Relaxed structures from a DFT study of InAs (F-43m) with Te on 3.12% of the As sites (5.6×10²⁰ cm⁻³); periodic array of neutral dopants, at the undoped r2SCAN+rVV10 lattice

They can include metastable forms, forms that only their symmetry keeps from distorting, and reference structures, such as a clean host or a free molecule. Many lattices were held, and may come from another functional.

A doped cell (31 As, 32 In and 1 Te atoms), relaxed in r2SCAN on the undoped crystal's lattice:
64
Lattice="12.1647 0 0 0 12.1647 0 0 0 12.1647" pbc="T T T"
In 0.001 0.001 0.019
In 3.043 3.042 0.017
In 9.114 3.051 0.008
In 6.087 6.086 0
In 12.157 6.098 0.015
In 3.053 9.115 0.011
In 9.12 9.121 0.001
In 6.099 12.158 0.015
As 1.522 1.523 1.52
As 7.61 1.522 1.518
As 4.567 4.567 1.518
As 10.641 4.565 1.522
As 1.523 7.608 1.516
As 7.604 7.604 1.52
As 4.568 10.643 1.523
As 10.64 10.64 1.519
In 3.041 0.002 3.026
In 0.001 3.04 3.025
In 6.102 3.05 3.021
In 3.051 6.101 3.022
In 9.121 6.086 3.038
In 6.087 9.122 3.038
In 12.158 9.112 3.027
In 9.113 12.158 3.028
As 4.594 1.506 4.53
As 10.62 1.539 4.536
As 1.504 4.594 4.531
As 1.539 10.617 4.534
As 7.606 4.565 4.557
As 4.567 7.605 4.557
As 10.641 7.604 4.556
As 7.603 10.643 4.557
In 3.185 3.185 5.942
In 12.033 12.033 5.95
In 6.102 0.003 6.082
In 9.109 3.042 6.081
In 0.002 6.104 6.081
In 6.103 6.102 6.073
In 3.043 9.109 6.08
In 9.115 9.115 6.072
Te 1.527 1.527 7.6
As 7.605 1.521 7.601
As 4.595 4.596 7.621
As 10.62 4.59 7.581
As 1.522 7.607 7.602
As 7.609 7.607 7.601
As 4.591 10.618 7.582
As 10.62 10.62 7.623
In 9.108 0.002 9.124
In 6.101 3.04 9.121
In 3.041 6.103 9.122
In 9.112 6.096 9.129
In 0.001 9.107 9.124
In 6.099 9.111 9.129
In 12.033 3.181 9.258
In 3.181 12.03 9.26
As 7.603 4.567 10.644
As 4.568 7.604 10.645
As 10.64 7.604 10.647
As 7.604 10.642 10.646
As 4.593 1.54 10.672
As 10.622 1.502 10.669
As 1.541 4.591 10.673
As 1.503 10.619 10.671
